Crystal record: PrFe4Bi12 (Immm)

The starting structure is that of NdRu4Sb12 (Im-3), with Nd replaced by Pr, Ru replaced by Fe, and Sb replaced by Bi.

VASP relaxed the atoms and the lattice in PBE, with PBE PAW potentials (Fe_pv, Pr_3, Bi), a 520 eV cutoff, Gaussian smearing of 0.1 eV and 4×4×4 k-points along the computed cell's own vectors. The spins are collinear and spin–orbit coupling is left out, so no moment has an orbital part. An atom's moment is the part within a sphere round it, so the atoms' moments needn't add up to the cell's. In a test, such moments on V to Ni lay typically 0.2 to 0.4 μB from measured ordered moments. In a test, a search of spin orders like the one below ended with antiparallel spins for three in four known antiferromagnets, and with parallel ones for seven in eight ferromagnets.

Computing times, on virtual CPUs of a shared server
Method | k-points | Work | Runs | Total CPU time
PBE (VASP) | 4×4×4 | 1 cell of 17 atoms, relaxed | 6 | 4 h
A total includes any relaxation, mostly from another method's geometry, and further runs for band edges, spin states, other properties or references, whose cells and meshes can differ.

The relaxed crystal lies within 0.1 Å of the higher symmetry Im-3. In a test of crystals so near a higher symmetry, about one in twenty had stopped over 1 meV per atom short of its minimum. The 4f electrons of Pr are frozen in the core, as in Pr³⁺, so no computed moment includes theirs. By Hund's rules the free ion has 3.2 μB, from spin and orbit together, and a crystal's field can lower that. The PBE formation energy is against the pure elements, each relaxed by the same method, and has no fitted corrections. In a test on known compounds, such values lay typically 0.05 eV per atom from measured enthalpies, and over 0.18 in one case of ten.

The crystal is orthorhombic (Immm). Its 17-atom cell in extended XYZ format, in Å:
17
Lattice="-4.8331 4.8439 4.8322 4.8331 -4.8439 4.8322 4.8331 4.8439 -4.8322" pbc="T T T"
Fe 2.417 2.422 -2.416
Fe -2.417 2.422 2.416
Fe 2.417 -2.422 2.416
Fe 2.417 2.422 2.416
Pr 0 0 0
Bi 3.244 4.844 -1.659
Bi 1.589 0 6.491
Bi 3.244 4.844 1.659
Bi 1.589 0 3.173
Bi 4.833 -1.655 3.248
Bi 0 6.499 1.584
Bi 4.833 1.655 3.248
Bi 0 3.189 1.584
Bi -1.653 3.252 4.832
Bi 6.486 1.592 0
Bi 1.653 3.252 4.832
Bi 3.18 1.592 0

Spin moments in μB, without the 4f electrons of Pr, in the same order of atoms:
PBE: 1.35 1.35 −1.35 −1.35 0.00 −0.03 −0.03 0.03 0.03 0.00 0.00 0.00 0.00 0.00 0.00 0.00 0.00

Property | Method and value
Net spin moment of the 17-atom cell, without the 4f electrons of Pr | PBE gives 0.00 μB
Formation energy | PBE gives 0.074 eV/atom
Volume | PBE gives 26.62 Å³ per atom

In PBE the state given has antiparallel spins that cancel, and no gap or one of under 0.1 eV. Its spins started with sizes of 3 μB on Fe. The crystal was first relaxed from a start with parallel spins, and two other patterns of signs were then tried at that geometry. The lower lay 24 meV per atom of Fe below the first state, so it was relaxed in its turn and is the one given. The first had parallel spins, with a net moment of 1.14 μB for this cell. An order that wasn't tried may lie lower. The relaxation kept the symmetry of the atoms and their starting spins. Any distortions of under 0.02 Å were then averaged out. The crystal started in the space group Im-3 and ended in Immm. That change may belong to this one state at 0 K, and need not be seen in a sample.

As the formation energy is positive, the crystal is unstable against its elements in this method.